TaWMoAsP2 (Cm)

This crystal was built from TaWMoP3 (Amm2; itself made from MoP by substitution) by replacing 33.3% of the P by As in an ordered pattern.

The geometry is from LDA (VASP, 450 eV cutoff) under symmetry constraints. Values from the machine-learned potential SevenNet-l3i5 follow a separate relaxation.

Computing times, on virtual CPUs of a shared server
Method | k-points | One run
LDA (VASP) | 7×7×4 | not given
r2SCAN (GPAW) | 7×7×4 | 9.6 min on 8 CPUs
SevenNet-l3i5 | n/a | under 1 s on 1 CPU
One run is the wall time to compute the 12-atom cell from scratch, at fixed geometry with those k-points, plus any analysis of its bands, orbitals and charges, which differs between methods.

The density of states is a broadened average over interpolated bands, and can be 20% or more from the value at the Fermi level itself. The formation energy's elemental references include orthorhombic P.

The crystal is monoclinic (Cm). Its primitive cell in extended XYZ format, in Å:
12
Lattice="3.2535 3.2526 0.0006 -3.2535 3.2526 0.0006 0 -1.6246 8.5091" pbc="T T T"
P 1.627 3.238 1.903
P -1.627 3.267 1.904
P -1.627 1.608 4.68
P -1.627 3.253 7.631
As 1.627 1.65 4.651
As 1.627 3.256 7.593
Mo 0.03 4.879 2.754
Mo -0.03 1.627 2.753
Ta 0.036 -0.001 5.678
Ta -0.036 3.252 5.679
W -0.001 0 0.081
W 0.001 3.253 0.081

Property | LDA | SevenNet-l3i5
Formation energy (eV/atom) | −0.588 | −0.534
Volume per atom (Å³) | 15.01 | 15.73
Bulk modulus (GPa) | n/a | 183
Density of states within 0.4 eV of E_F (states/eV per atom) | 0.42 | n/a

It has no band gap in LDA, and the states at the Fermi level are mainly Mo d, W d and Ta d.

At 0 K, SevenNet-l3i5 finds no imaginary vibration in a supercell of 48 atoms. Its LDA energy of mixing from TaWMoP3 and TaWMoAs3 in the Amm2 structure is +17 meV/atom.